Relaxed structures: Pb2MgMoO6

Biaxial strain was applied to Pb2MgMoO6 in the (001) plane. Positive strain is tensile. The atoms and the rest of the lattice relaxed, so that the only stress is the imposed one.

Pb2MgMoO6 (I4/m), -1% biaxial strain in the (001) plane, relaxed in PBE (VASP):
{"group": "I4/m", "cell": {"a": 5.589, "c": 8.2}, "sites": [["Mg", "2b", 0, 0, 0.5], ["Mo", "2a", 0, 0, 0], ["O", "4e", 0, 0, 0.2385], ["O", "8h", 0.1976, 0.7171, 0], ["Pb", "4d", 0, 0.5, 0.25]]}

Pb2MgMoO6 (I4/m), -2% biaxial strain in the (001) plane, relaxed in PBE (VASP):
{"group": "I4/m", "cell": {"a": 5.533, "c": 8.295}, "sites": [["Mg", "2b", 0, 0, 0.5], ["Mo", "2a", 0, 0, 0], ["O", "4e", 0, 0, 0.2372], ["O", "8h", 0.1958, 0.7135, 0], ["Pb", "4d", 0, 0.5, 0.25]]}

Pb2MgMoO6 (I4/m), -3% biaxial strain in the (001) plane, relaxed in PBE (VASP):
{"group": "I4/m", "cell": {"a": 5.477, "c": 8.398}, "sites": [["Mg", "2b", 0, 0, 0.5], ["Mo", "2a", 0, 0, 0], ["O", "4e", 0, 0, 0.2358], ["O", "8h", 0.1934, 0.7095, 0], ["Pb", "4d", 0, 0.5, 0.25]]}

Pb2MgMoO6 (I4/m), -3% biaxial strain in the (001) plane, other dimensions held, relaxed in PBE (VASP):
{"group": "I4/m", "cell": {"a": 5.477, "c": 8.113}, "sites": [["Mg", "2b", 0, 0, 0.5], ["Mo", "2a", 0, 0, 0], ["O", "4e", 0, 0, 0.2401], ["O", "8h", 0.1979, 0.713, 0], ["Pb", "4d", 0, 0.5, 0.25]]}
